Relaxed structures from a DFT study of ZnO (P63mc) with Ca on 2.78% of the Zn sites (1.2×10²¹ cm⁻³); periodic array of neutral dopants, at the undoped r2SCAN lattice

They can include metastable forms, forms that only their symmetry keeps from distorting, and reference structures, such as a clean host or a free molecule. Many lattices were held, and may come from another functional.

A doped cell (1 Ca, 36 O and 35 Zn atoms), relaxed in r2SCAN on the undoped crystal's lattice:
72
Lattice="9.7064 0 0 4.8532 8.406 0 0 0 10.4233" pbc="T T T"
Zn 6.461 1.902 0.004
Zn 9.717 1.903 0.005
Zn 4.879 4.641 0.005
Zn 11.3 4.643 0.004
Zn 6.507 7.463 0.003
Zn 9.672 7.463 0.006
O 3.235 1.868 1.969
O 6.479 1.862 1.985
O 9.699 1.862 1.986
O 4.852 4.679 1.986
O 8.089 4.67 1.963
O 11.325 4.679 1.985
O 6.462 7.468 1.984
O 9.715 7.468 1.987
O 12.942 7.471 2.184
Zn 1.62 0.935 2.597
Zn 4.851 0.936 2.597
Zn 3.235 3.733 2.597
Zn 6.476 3.738 2.594
Zn 9.702 3.738 2.594
Zn 8.089 6.534 2.594
Zn 8.088 0.952 2.68
Zn 4.87 6.528 2.681
Zn 11.308 6.528 2.68
O 1.627 0.939 4.571
O 4.846 0.939 4.571
O 8.09 0.942 4.649
O 3.237 3.725 4.571
O 6.478 3.737 4.567
O 9.704 3.739 4.567
O 4.862 6.533 4.649
O 8.089 6.533 4.567
O 11.318 6.533 4.65
Zn 3.236 1.868 5.226
Zn 6.453 1.877 5.205
Zn 9.727 1.878 5.204
Zn 4.854 4.646 5.204
Zn 11.327 4.647 5.205
Zn 8.09 4.67 5.205
Zn 6.49 7.484 5.205
Zn 9.689 7.484 5.204
Zn 12.943 7.472 5.251
O 3.236 1.867 7.202
O 6.446 1.878 7.172
O 9.733 1.878 7.171
O 4.851 4.642 7.171
O 11.329 4.642 7.172
O 8.09 4.669 7.18
O 6.494 7.488 7.171
O 9.686 7.489 7.171
O 12.943 7.472 7.258
Zn 1.618 0.934 7.827
Zn 4.853 0.934 7.829
Zn 8.089 0.985 7.762
Zn 3.237 3.735 7.828
Zn 6.474 3.737 7.815
Zn 9.706 3.736 7.815
Zn 4.899 6.512 7.762
Zn 8.09 6.535 7.815
Zn 11.28 6.512 7.762
O 8.089 1.132 9.714
O 5.028 6.435 9.713
O 11.153 6.439 9.714
O 1.612 0.93 9.809
O 4.858 0.931 9.81
O 3.236 3.741 9.81
O 6.479 3.739 9.785
O 9.701 3.739 9.784
O 8.09 6.53 9.784
Zn 3.234 1.867 10.416
Zn 8.089 4.67 10.404
Ca 12.944 7.47 10.395
